Mo2CuC (P63/mmc)

Mo2CuC was derived from Nb2CuC (P63/mmc) by replacing Nb by Mo.

Method
Our DFT code relaxed the cell in r2SCAN, with our DFT code's soft PAW datasets, plane waves to 500 eV, Gaussian smearing of 0.1 eV. That geometry also served for the hybrid HSE06 (our DFT code). A copy was also relaxed with PBEsol (our DFT code) and the machine-learned potential SevenNet-l3i5.

Computing times, on virtual CPUs of a shared AMD EPYC server
Method | k-points | One run
r2SCAN (our DFT code) | 15×15×3 | 46 s on 1 CPU
r2SCAN (GPAW) | 15×15×3 | not given
PBEsol (our DFT code) | 15×15×3 | 27 s on 1 CPU
MS-B86bl (VASP) | 15×15×3 | not given
r2SCAN+SOC (our DFT code) | 15×15×3 | 2 min on 2 CPUs
HSE06 (our DFT code) | 12×12×3 | 72 s on 6 CPUs
SevenNet-l3i5 | n/a | under 1 s on 1 CPU
One run is the wall time to compute the 8-atom cell from scratch, at fixed geometry with those k-points, plus any analysis of its bands, orbitals and charges, which differs between methods.

The formation energy's elemental references include diamond-cubic C. HSE06 tends to make a metal's bands too wide and its moments too large, so a GGA is often nearer to measurement. The density of states is a broadened average over interpolated bands, and can be 20% or more from the value at the Fermi level itself.

Structure
The crystal is hexagonal (P63/mmc). Its primitive cell in POSCAR format:
Mo2CuC
1.0
3.0643 0 0
-1.5322 2.6538 0
0 0 12.6068
C Cu Mo
2 2 4
Direct
0 0 0
0 0 0.5
0.3333 0.6667 0.25
0.6667 0.3333 0.75
0.3333 0.6667 0.5888
0.6667 0.3333 0.4112
0.6667 0.3333 0.0888
0.3333 0.6667 0.9112

Stability
At 0 K, PBEsol finds an imaginary vibration in a supercell of 400 atoms, which may only come from too few k-points. In r2SCAN it is unstable against its elements.

Properties
Property | Method and value
Formation energy (eV/atom) | r2SCAN gives 0.133, PBEsol gives 0.098, SevenNet-l3i5 gives 0.108
Volume per atom (Å³) | r2SCAN gives 12.81, PBEsol gives 12.59, SevenNet-l3i5 gives 13.22
Bulk modulus (GPa) | PBEsol gives 221, SevenNet-l3i5 gives 193
Density of states at E_F (states/eV per atom) | r2SCAN gives 0.49, HSE06 gives 0.39, PBEsol gives 0.52
Shear modulus (GPa) | PBEsol gives 104, SevenNet-l3i5 gives 58
Debye temperature from elasticity (K) | PBEsol gives 490, SevenNet-l3i5 gives 372
Highest phonon at Γ (cm⁻¹) | PBEsol gives 667, SevenNet-l3i5 gives 635

It has no band gap in r2SCAN, and the states at the Fermi level are mainly Mo d. It has none in HSE06 either.